Relaxed structures: Ga3AlAs2Sb2

In Ga3AlAs2Sb2, one Sb atom in 8 (site 2 of 2) was replaced by Si, Se or Te. All runs used one cell of 32 atoms, in which the atoms and the lattice relaxed.

Ga3AlAs2Sb2 (P3m1), relaxed in LDA (VASP):
{"group": "P3m1", "cell": {"a": 4.123, "c": 13.582}, "sites": [["Al", "1a", 0, 0, 0.2494], ["As", "1a", 0, 0, 0.4308], ["As", "1c", "2/3", "1/3", 0.1943], ["Ga", "1a", 0, 0, 0.7508], ["Ga", "1c", "2/3", "1/3", 0.0145], ["Ga", "1c", "2/3", "1/3", 0.4865], ["Sb", "1a", 0, 0, 0.9432], ["Sb", "1c", "2/3", "1/3", 0.6803]]}

Si substituting for Sb (site 2 of 2) in Ga3AlAs2Sb2 (P3m1), 1 in 8, relaxed in LDA (VASP):
{"group": "P3m1", "cell": {"a": 8.164, "c": 13.568}, "sites": [["Al", "1c", "2/3", "1/3", 0.25], ["Al", "3d", 0.1664, 0.3328, 0.2519], ["As", "1a", 0, 0, 0.1953], ["As", "1c", "2/3", "1/3", 0.431], ["As", "3d", 0.0008, 0.5004, 0.1939], ["As", "3d", 0.1647, 0.3293, 0.4327], ["Ga", "1a", 0, 0, 0.0172], ["Ga", "1a", 0, 0, 0.5013], ["Ga", "1c", "2/3", "1/3", 0.7482], ["Ga", "3d", 0.0014, 0.5007, 0.4874], ["Ga", "3d", 0.0015, 0.5008, 0.0148], ["Ga", "3d", 0.154, 0.3079, 0.7458], ["Sb", "1c", "2/3", "1/3", 0.9404], ["Sb", "3d", 0.0057, 0.5028, 0.6808], ["Sb", "3d", 0.1657, 0.3314, 0.9385], ["Si", "1a", 0, 0, 0.6788]]}

Se substituting for Sb (site 2 of 2) in Ga3AlAs2Sb2 (P3m1), 1 in 8, relaxed in LDA (VASP):
{"group": "P3m1", "cell": {"a": 8.224, "c": 13.546}, "sites": [["Al", "1c", "2/3", "1/3", 0.2475], ["Al", "3d", 0.1665, 0.333, 0.2509], ["As", "1a", 0, 0, 0.1958], ["As", "1c", "2/3", "1/3", 0.4288], ["As", "3d", 0.0012, 0.5006, 0.1948], ["As", "3d", 0.1669, 0.3338, 0.433], ["Ga", "1a", 0, 0, 0.0162], ["Ga", "1a", 0, 0, 0.4866], ["Ga", "1c", "2/3", "1/3", 0.7545], ["Ga", "3d", 0.0019, 0.501, 0.0144], ["Ga", "3d", 0.1654, 0.3308, 0.7488], ["Ga", "3d", 0.501, 0.002, 0.4852], ["Sb", "1c", "2/3", "1/3", 0.9462], ["Sb", "3d", 0.1658, 0.3315, 0.9419], ["Sb", "3d", 0.5019, 0.0038, 0.6788], ["Se", "1a", 0, 0, 0.6797]]}

Te substituting for Sb (site 2 of 2) in Ga3AlAs2Sb2 (P3m1), 1 in 8, relaxed in LDA (VASP):
{"group": "P3m1", "cell": {"a": 8.266, "c": 13.586}, "sites": [["Al", "1c", "2/3", "1/3", 0.2484], ["Al", "3d", 0.1669, 0.3338, 0.2499], ["As", "1a", 0, 0, 0.196], ["As", "1c", "2/3", "1/3", 0.4294], ["As", "3d", 0.0005, 0.5002, 0.1954], ["As", "3d", 0.1679, 0.3359, 0.4313], ["Ga", "1a", 0, 0, 0.0163], ["Ga", "1a", 0, 0, 0.4755], ["Ga", "1c", "2/3", "1/3", 0.7549], ["Ga", "3d", 0.0004, 0.5002, 0.0159], ["Ga", "3d", 0.1724, 0.3448, 0.7527], ["Ga", "3d", 0.5009, 0.0017, 0.4832], ["Sb", "1c", "2/3", "1/3", 0.9463], ["Sb", "3d", 0.1664, 0.3328, 0.9448], ["Sb", "3d", 0.5026, 0.0053, 0.6777], ["Te", "1a", 0, 0, 0.6793]]}
